Computed properties of Hf3W3C5 (Cm)

The starting structure is that of Nb6C5 (C2/m), with Nb replaced by equal parts of Hf and W in one ordered arrangement.

The DFT code relaxed the cell in PBEsol, with the DFT code's soft PAW datasets, plane waves to 420 eV, Gaussian smearing of 0.1 eV. A copy was also relaxed with the machine-learned potential PET-OMat-S.

Computing times, on virtual CPUs of a shared Intel Xeon (Granite Rapids) server
Method | k-points | One run
PBEsol | 7×7×6 | 2.2 min on 2 CPUs
r2SCAN | 7×7×6 | 2.1 min on 2 CPUs
PET-OMat-S | n/a | under 1 s on 1 CPU
One run is the wall time to compute the 11-atom cell from scratch, at fixed geometry with those k-points, plus any analysis of its bands, orbitals and charges, which differs between methods.

The density of states is a broadened average over interpolated bands, and can be 20% or more from the value at the Fermi level itself. The formation energy's elemental references include diamond-cubic C.

The crystal is monoclinic (Cm). Its primitive cell in extended XYZ format, in Å:
11
Lattice="2.7189 -4.7046 0.0001 2.7189 4.7046 0.0001 -1.8263 0 5.149" pbc="T T T"
C 1.785 0 2.505
C 2.717 -1.55 0.061
C 2.717 1.55 0.061
C 1.815 -3.135 2.511
C 1.815 3.135 2.511
Hf 0.042 0 3.789
Hf 2.688 1.615 3.867
Hf 2.688 -1.615 3.867
W 3.499 0 1.35
W 0.962 1.668 1.325
W 0.962 -1.668 1.325

At 0 K, PET-OMat-S finds no imaginary vibration in a supercell of 44 atoms.

Method | Formation energy (eV/atom) | Bulk modulus (GPa) | Density of states within 0.4 eV of E_F (states/eV per atom)
PBEsol | −0.538 | n/a | 0.35
PET-OMat-S | −0.508 | 228 | n/a